SrSnN (P4/nmm)

The starting structure is a calculated one from the Alexandria database (agm002224392).

How was it computed?
Structure relaxed by r2SCAN in our DFT code. Relaxed separately: the hybrid HSE06 (our DFT code).

Computing times, on virtual CPUs of a shared AMD EPYC server
Method | k-points | One run
r2SCAN (our DFT code) | 10×10×5 | 42 s on 1 CPU
r2SCAN+rVV10 (VASP) | 10×10×5 | not given
TM (VASP) | 10×10×5 | not given
HSE06 (our DFT code) | 8×8×4 | 71 s on 4 CPUs
HSE12s (our DFT code) | 8×8×4 | 54 s on 4 CPUs
One run is the wall time to compute the 6-atom cell from scratch, at fixed geometry with those k-points, plus any analysis of its bands, orbitals and charges, which differs between methods.

The plasma energy is the unscreened one, from the bands' slopes on the Fermi surface, which was sampled on a fine grid of its own, and not on the k-mesh. It is not the plasmon's energy, which is shifted by transitions between bands. Among metals that have been measured, Drude fits to optical data mostly come within 10% of such values for simple and noble metals. They are up to about 40% lower for transition metals and their compounds, and lower still for strongly correlated ones. The mean over directions is a root mean square, and can be far from the value in any one direction: here the values in the basal plane and along c differ by a factor of up to 4.1. The resistivity is only the part that phonons cause in a perfect, ordered crystal, by the Boltzmann equation with harmonic phonons and no thermal expansion. In tests, half of 74 compounds measured 1.1 to 2 times r2SCAN's value, or 1.2 to 2.1 times PBEsol's, in part from their defects. A quarter measured more, carbides often several times as much, and a few about a third less than was computed. The mean over directions is the inverse of the mean conductivity, and is near a polycrystal's value. HSE06 tends to make a metal's bands too wide and its moments too large, so a GGA is often nearer to measurement.

Where are the atoms?
The crystal is tetragonal (P4/nmm). Its primitive cell in fractional coordinates:
a, b, c = 4.006, 4.006, 7.909 Å; α, β, γ = 90°, 90°, 90°
N 0.5 0 0.8334
N 0 0.5 0.1666
Sr 0.5 0 0.1493
Sr 0 0.5 0.8507
Sn 0.5 0 0.574
Sn 0 0.5 0.426

What is known of its stability?
At 0 K, r2SCAN finds no imaginary vibration in a supercell of 108 atoms.

What does the calculation predict?
Method | Formation energy (eV/atom) | Volume per atom (Å³) | Resistivity from phonons at 300 K (mean over directions), in μΩ cm | Drude plasma energy (mean over directions), in eV
r2SCAN | −0.580 | 21.16 | 17.3 | 5.08
HSE06 | −0.412 | 21.00 | n/a | n/a

It has no band gap in r2SCAN, and the states at the Fermi level are mainly Sn p and N p. It has none in HSE06 or HSE12s either.